Relaxed structures: Na2S

In Na2S, every S atom was replaced by Se or Te. Each began in the structure of Na2S, and the atoms and the lattice relaxed within its symmetry.

Na2S (P63/mmc), unstable to distortion according to a learned potential, relaxed in PBE (ABINIT) (doubtful):
{"group": "P6_3/mmc", "cell": {"a": 4.683, "c": 6.643}, "sites": [["Na", "2a", 0, 0, 0], ["Na", "2d", "1/3", "2/3", 0.75], ["S", "2c", "1/3", "2/3", 0.25]]}

Na2Se (P63/mmc), unstable to distortion according to a learned potential, relaxed in PBE (ABINIT):
{"group": "P6_3/mmc", "cell": {"a": 4.895, "c": 6.837}, "sites": [["Na", "2a", 0, 0, 0], ["Na", "2d", "1/3", "2/3", 0.75], ["Se", "2c", "1/3", "2/3", 0.25]]}

Na2Te (P63/mmc), unstable to distortion according to a learned potential, relaxed in PBE (ABINIT):
{"group": "P6_3/mmc", "cell": {"a": 5.252, "c": 7.182}, "sites": [["Na", "2a", 0, 0, 0], ["Na", "2d", "1/3", "2/3", 0.75], ["Te", "2c", "1/3", "2/3", 0.25]]}

Na2Se (P63/mmc), held on the lattice of Na2S, relaxed in PBE (ABINIT) (doubtful):
{"group": "P6_3/mmc", "cell": {"a": 4.683, "c": 6.643}, "sites": [["Na", "2a", 0, 0, 0], ["Na", "2d", "1/3", "2/3", 0.75], ["Se", "2c", "1/3", "2/3", 0.25]]}
